Magnetic moments of GdRu4Sn6 (I-42m)

The starting structure is Materials Project mp-21869.

VASP relaxed the atoms and the lattice in PBE+U, with PBE PAW potentials (Ru_pv, Sn_d, Gd), a 520 eV cutoff, Gaussian smearing of 0.1 eV, U = 6 eV on Gd f and 4×4×3 k-points along the computed cell's own vectors. The spins are collinear and spin–orbit coupling is left out, so no moment has an orbital part. An atom's moment is the part within a sphere round it, so the atoms' moments needn't add up to the cell's. In a test, a search of spin orders like the one below ended with antiparallel spins for three in four known antiferromagnets, and with parallel ones for seven in eight ferromagnets.

Computing times, on virtual CPUs of a shared Intel Xeon server
Method | k-points | Work | Runs | Total CPU time
PBE+U (VASP) | 4×4×3 | 1 cell of 22 atoms, relaxed | 8 | 31 h
A total includes any relaxation, mostly from another method's geometry, and further runs for band edges, spin states, other properties or references, whose cells and meshes can differ.

The PBE+U formation energy is against the pure elements, each relaxed by the same method, and has no fitted corrections. In a test on known compounds, such values lay typically 0.05 eV per atom from measured enthalpies, and over 0.18 in one case of ten. It doesn't show whether the crystal is stable against other compounds.

The crystal is tetragonal (I-42m). Its 22-atom cell in extended XYZ format, in Å:
22
Lattice="-3.4606 3.4606 4.9477 3.4606 -3.4606 4.9477 6.9213 6.9213 0" pbc="T T T"
Ru -2.263 2.263 5.712
Ru 2.263 -2.263 5.712
Ru 1.198 1.198 9.132
Ru 2.263 2.263 4.184
Ru 4.658 2.263 5.712
Ru 2.263 4.658 5.712
Ru 4.658 4.658 4.184
Ru 5.724 5.724 9.132
Sn 0 3.461 4.948
Sn -1.216 1.216 7.853
Sn 1.216 1.216 2.042
Sn 2.244 2.244 6.99
Sn 1.216 -1.216 7.853
Sn 3.461 0 4.948
Sn 6.921 3.461 4.948
Sn 2.244 4.677 2.906
Sn 4.677 4.677 6.99
Sn 5.705 5.705 2.042
Sn 4.677 2.244 2.906
Sn 3.461 6.921 4.948
Gd 0 0 4.948
Gd 3.461 3.461 0

Spin moments in μB, in the same order of atoms:
PBE+U: −0.02 −0.02 0.03 −0.03 0.02 0.02 −0.03 0.03 0.00 −0.01 0.00 0.00 −0.01 0.00 0.00 0.01 0.00 0.00 0.01 0.00 6.92 −6.92

Net spin moment of the 22-atom cell: PBE+U gives 0.00 μB
Formation energy: PBE+U gives −0.295 eV/atom
Volume: PBE+U gives 21.55 Å³ per atom

In PBE+U the state given has antiparallel spins that cancel, and no gap or one of under 0.1 eV. Its spins started with sizes of 7 μB on Gd. The cell was doubled to hold this order. The crystal was first relaxed from a start with parallel spins, and two other patterns of signs were then tried at that geometry. The lower lay 2 meV per atom of Gd below the first state, so it was relaxed in its turn and is the one given. The first had parallel spins, with a net moment of 14.29 μB for this cell. So small a difference leaves the true order open. The relaxation kept the symmetry of the atoms and their starting spins. Any distortions of under 0.02 Å were then averaged out.

The measured lattice constant a is 6.852 Å (Zumdick et al., 1999), while PBE+U gives 6.921 Å. The measured lattice constant c is 9.776 Å (Zumdick et al., 1999), while PBE+U gives 9.895 Å.